Relaxed structures: ZrRhSn

In ZrRhSn, one Sn atom in 12 was replaced by Pb or Bi. All runs used one cell of 36 atoms, in which the atoms and the lattice relaxed.

ZrRhSn (P-62c), relaxed in r2SCAN:
{"group": "P-62c", "cell": {"a": 7.353, "c": 7.296}, "sites": [["Rh", "2b", 0, 0, 0.25], ["Rh", "4f", "1/3", "2/3", 0.0359], ["Sn", "6g", 0, 0.2694, 0], ["Zr", "6h", 0.0166, 0.6107, 0.75]]}

ZrRhSn (P-62c), relaxed in PBEsol:
{"group": "P-62c", "cell": {"a": 7.318, "c": 7.198}, "sites": [["Rh", "2b", 0, 0, 0.25], ["Rh", "4f", "1/3", "2/3", 0.5363], ["Sn", "6g", 0, 0.7298, 0], ["Zr", "6h", 0.0181, 0.4066, 0.25]]}

ZrRhSn (P-62c), relaxed in HSE12s:
{"group": "P-62c", "cell": {"a": 7.314, "c": 7.251}, "sites": [["Rh", "2b", 0, 0, 0.25], ["Rh", "4f", "1/3", "2/3", 0.035], ["Sn", "6g", 0, 0.2683, 0], ["Zr", "6h", 0.016, 0.6091, 0.75]]}

ZrRhSn (P-62c), relaxed in HSE06:
{"group": "P-62c", "cell": {"a": 7.328, "c": 7.256}, "sites": [["Rh", "2b", 0, 0, 0.25], ["Rh", "4f", "1/3", "2/3", 0.5353], ["Sn", "6g", 0, 0.7312, 0], ["Zr", "6h", 0.0161, 0.4063, 0.25]]}

Pb substituting for Sn in ZrRhSn (P-62c), 1 in 12, relaxed in r2SCAN:
{"group": "C2", "cell": {"a": 12.738, "b": 7.374, "c": 14.601, "beta": 90.05}, "sites": [["Pb", "2a", 0, 0.7269, 0], ["Rh", "4c", 0.0001, 0.9999, 0.6247], ["Rh", "4c", 0.0004, 0.0033, 0.8731], ["Rh", "4c", 0.1663, 0.4993, 0.2681], ["Rh", "4c", 0.1667, 0.5, 0.482], ["Rh", "4c", 0.1667, 0.4996, 0.7678], ["Rh", "4c", 0.1704, 0.4948, 0.9812], ["Sn", "2b", 0, 0.7307, 0.5], ["Sn", "4c", 0.0003, 0.7306, 0.7499], ["Sn", "4c", 0.1336, 0.1349, 0], ["Sn", "4c", 0.1347, 0.1351, 0.4999], ["Sn", "4c", 0.1351, 0.1349, 0.2511], ["Sn", "4c", 0.1354, 0.135, 0.7489], ["Zr", "4c", 0.0077, 0.3952, 0.1265], ["Zr", "4c", 0.0086, 0.3982, 0.6247], ["Zr", "4c", 0.1946, 0.7892, 0.6247], ["Zr", "4c", 0.1954, 0.7912, 0.1256], ["Zr", "4c", 0.2026, 0.8138, 0.3755], ["Zr", "4c", 0.2048, 0.8162, 0.8748]]}

Pb substituting for Sn in ZrRhSn (P-62c), 1 in 12, relaxed in PBEsol:
{"group": "C2", "cell": {"a": 12.683, "b": 7.339, "c": 14.398, "beta": 90.04}, "sites": [["Pb", "2a", 0, 0.7267, 0], ["Rh", "4c", 0.0001, 0.9999, 0.6248], ["Rh", "4c", 0.0003, 0.0031, 0.873], ["Rh", "4c", 0.1663, 0.4996, 0.2683], ["Rh", "4c", "1/6", 0.5001, 0.4819], ["Rh", "4c", 0.1667, 0.4998, 0.768], ["Rh", "4c", 0.1701, 0.4952, 0.9812], ["Sn", "2b", 0, 0.7299, 0.5], ["Sn", "4c", 0.0002, 0.7297, 0.7498], ["Sn", "4c", 0.134, 0.1351, 0], ["Sn", "4c", 0.1351, 0.1355, 0.4999], ["Sn", "4c", 0.1355, 0.1354, 0.2511], ["Sn", "4c", 0.1358, 0.1355, 0.7489], ["Zr", "4c", 0.0085, 0.3953, 0.1264], ["Zr", "4c", 0.0093, 0.3982, 0.6247], ["Zr", "4c", 0.1942, 0.7881, 0.6247], ["Zr", "4c", 0.195, 0.7895, 0.1256], ["Zr", "4c", 0.2029, 0.8149, 0.3754], ["Zr", "4c", 0.205, 0.8168, 0.8748]]}

Pb substituting for Sn in ZrRhSn (P-62c), 1 in 12, relaxed in HSE12s:
{"group": "C2", "cell": {"a": 12.668, "b": 7.334, "c": 14.511, "beta": 90.04}, "sites": [["Pb", "2a", 0, 0.7278, 0], ["Rh", "4c", 0.0001, 0.9999, 0.6246], ["Rh", "4c", 0.0003, 0.0031, 0.8736], ["Rh", "4c", 0.1663, 0.4994, 0.2676], ["Rh", "4c", 0.1667, 0.4999, 0.4824], ["Rh", "4c", 0.1667, 0.4996, 0.7674], ["Rh", "4c", 0.1702, 0.4949, 0.9818], ["Sn", "2b", 0, 0.7316, 0.5], ["Sn", "4c", 0.0002, 0.732, 0.75], ["Sn", "4c", 0.1332, 0.1345, 0], ["Sn", "4c", 0.1342, 0.1345, 0.4999], ["Sn", "4c", 0.1344, 0.1342, 0.251], ["Sn", "4c", 0.1347, 0.1342, 0.749], ["Zr", "4c", 0.0075, 0.3967, 0.1265], ["Zr", "4c", 0.0083, 0.3996, 0.6248], ["Zr", "4c", 0.1955, 0.789, 0.6248], ["Zr", "4c", 0.1963, 0.7911, 0.1255], ["Zr", "4c", 0.2032, 0.8127, 0.3754], ["Zr", "4c", 0.2053, 0.815, 0.8749]]}

Pb substituting for Sn in ZrRhSn (P-62c), 1 in 12, relaxed in HSE06:
{"group": "C2", "cell": {"a": 12.694, "b": 7.348, "c": 14.52, "beta": 90.04}, "sites": [["Pb", "2a", 0, 0.7274, 0], ["Rh", "4c", 0.0001, 0.9999, 0.6246], ["Rh", "4c", 0.0003, 0.0031, 0.8734], ["Rh", "4c", 0.1663, 0.4994, 0.2678], ["Rh", "4c", 0.1667, 0.4996, 0.7675], ["Rh", "4c", 0.1667, 0.4999, 0.4823], ["Rh", "4c", 0.1702, 0.4949, 0.9817], ["Sn", "2b", 0, 0.7311, 0.5], ["Sn", "4c", 0.0002, 0.7313, 0.7499], ["Sn", "4c", 0.1334, 0.1347, 0], ["Sn", "4c", 0.1345, 0.1348, 0.4999], ["Sn", "4c", 0.1347, 0.1345, 0.251], ["Sn", "4c", 0.135, 0.1346, 0.749], ["Zr", "4c", 0.0075, 0.3961, 0.1265], ["Zr", "4c", 0.0084, 0.3989, 0.6248], ["Zr", "4c", 0.1951, 0.7892, 0.6248], ["Zr", "4c", 0.1959, 0.7913, 0.1255], ["Zr", "4c", 0.2029, 0.8131, 0.3754], ["Zr", "4c", 0.205, 0.8154, 0.8749]]}

Bi substituting for Sn in ZrRhSn (P-62c), 1 in 12, relaxed in r2SCAN:
{"group": "C2", "cell": {"a": 12.7, "b": 7.361, "c": 14.714, "beta": 90.05}, "sites": [["Bi", "2a", 0, 0.7263, 0], ["Rh", "4c", 0.0002, 0.9999, 0.6235], ["Rh", "4c", 0.0007, 0.0022, 0.8739], ["Rh", "4c", 0.1665, 0.4995, 0.4805], ["Rh", "4c", 0.1666, 0.4984, 0.2682], ["Rh", "4c", 0.1668, 0.4995, 0.7692], ["Rh", "4c", 0.1702, 0.4966, 0.9784], ["Sn", "2b", 0, 0.7298, 0.5], ["Sn", "4c", 0.0004, 0.7311, 0.7485], ["Sn", "4c", 0.1343, 0.1378, 0.9999], ["Sn", "4c", 0.1344, 0.1328, 0.2518], ["Sn", "4c", 0.1346, 0.1347, 0.7483], ["Sn", "4c", 0.1352, 0.1351, 0.4999], ["Zr", "4c", 0.008, 0.3925, 0.1285], ["Zr", "4c", 0.0093, 0.398, 0.624], ["Zr", "4c", 0.1947, 0.7884, 0.6244], ["Zr", "4c", 0.1954, 0.7919, 0.1267], ["Zr", "4c", 0.203, 0.8141, 0.3759], ["Zr", "4c", 0.2069, 0.8194, 0.8732]]}

Bi substituting for Sn in ZrRhSn (P-62c), 1 in 12, relaxed in PBEsol:
{"group": "C2", "cell": {"a": 12.646, "b": 7.326, "c": 14.501, "beta": 90.04}, "sites": [["Bi", "2a", 0, 0.7265, 0], ["Rh", "4c", 0.0002, 0.9999, 0.6236], ["Rh", "4c", 0.0006, 0.0023, 0.8737], ["Rh", "4c", 0.1665, 0.4996, 0.4804], ["Rh", "4c", 0.1666, 0.4987, 0.2685], ["Rh", "4c", 0.1668, 0.4998, 0.7696], ["Rh", "4c", 0.1697, 0.4968, 0.9783], ["Sn", "2b", 0, 0.7291, 0.5], ["Sn", "4c", 0.0004, 0.7302, 0.7485], ["Sn", "4c", 0.1346, 0.1376, 0.9999], ["Sn", "4c", 0.135, 0.1335, 0.2518], ["Sn", "4c", 0.135, 0.1353, 0.7483], ["Sn", "4c", 0.1356, 0.1355, 0.4999], ["Zr", "4c", 0.009, 0.3928, 0.1281], ["Zr", "4c", 0.01, 0.3981, 0.6241], ["Zr", "4c", 0.1943, 0.7871, 0.6244], ["Zr", "4c", 0.195, 0.7899, 0.1266], ["Zr", "4c", 0.2034, 0.8152, 0.3759], ["Zr", "4c", 0.207, 0.82, 0.8732]]}

Bi substituting for Sn in ZrRhSn (P-62c), 1 in 12, relaxed in HSE12s:
{"group": "C2", "cell": {"a": 12.632, "b": 7.32, "c": 14.612, "beta": 90.05}, "sites": [["Bi", "2a", 0, 0.7277, 0], ["Rh", "4c", 0.0002, 0.9999, 0.6238], ["Rh", "4c", 0.0005, 0.0016, 0.8742], ["Rh", "4c", 0.1665, 0.4994, 0.4808], ["Rh", "4c", 0.1666, 0.4983, 0.2679], ["Rh", "4c", 0.1668, 0.4994, 0.7689], ["Rh", "4c", 0.1697, 0.4971, 0.9789], ["Sn", "2b", 0, 0.7311, 0.5], ["Sn", "4c", 0.0004, 0.7321, 0.7485], ["Sn", "4c", 0.1339, 0.1374, 0.9998], ["Sn", "4c", 0.1339, 0.1323, 0.2516], ["Sn", "4c", 0.1341, 0.134, 0.7486], ["Sn", "4c", 0.1346, 0.1344, 0.4999], ["Zr", "4c", 0.008, 0.3943, 0.1283], ["Zr", "4c", 0.0091, 0.3993, 0.624], ["Zr", "4c", 0.1955, 0.7881, 0.6244], ["Zr", "4c", 0.1962, 0.7915, 0.1265], ["Zr", "4c", 0.2037, 0.8133, 0.3758], ["Zr", "4c", 0.2074, 0.8183, 0.8733]]}

Bi substituting for Sn in ZrRhSn (P-62c), 1 in 12, relaxed in HSE06:
{"group": "C2", "cell": {"a": 12.657, "b": 7.335, "c": 14.622, "beta": 90.04}, "sites": [["Bi", "2a", 0, 0.7274, 0], ["Rh", "4c", 0.0002, 0.9999, 0.6235], ["Rh", "4c", 0.0005, 0.0017, 0.8741], ["Rh", "4c", 0.1665, 0.4994, 0.4806], ["Rh", "4c", 0.1666, 0.4983, 0.268], ["Rh", "4c", 0.1668, 0.4994, 0.769], ["Rh", "4c", 0.1697, 0.497, 0.9788], ["Sn", "2b", 0, 0.7302, 0.5], ["Sn", "4c", 0.0003, 0.7316, 0.7484], ["Sn", "4c", 0.1341, 0.1375, 0.9998], ["Sn", "4c", 0.1342, 0.1325, 0.2517], ["Sn", "4c", 0.1343, 0.1343, 0.7485], ["Sn", "4c", 0.135, 0.1348, 0.4999], ["Zr", "4c", 0.008, 0.3936, 0.1283], ["Zr", "4c", 0.0091, 0.3986, 0.624], ["Zr", "4c", 0.1951, 0.7883, 0.6244], ["Zr", "4c", 0.1959, 0.7919, 0.1266], ["Zr", "4c", 0.2034, 0.8136, 0.3758], ["Zr", "4c", 0.2071, 0.8186, 0.8732]]}
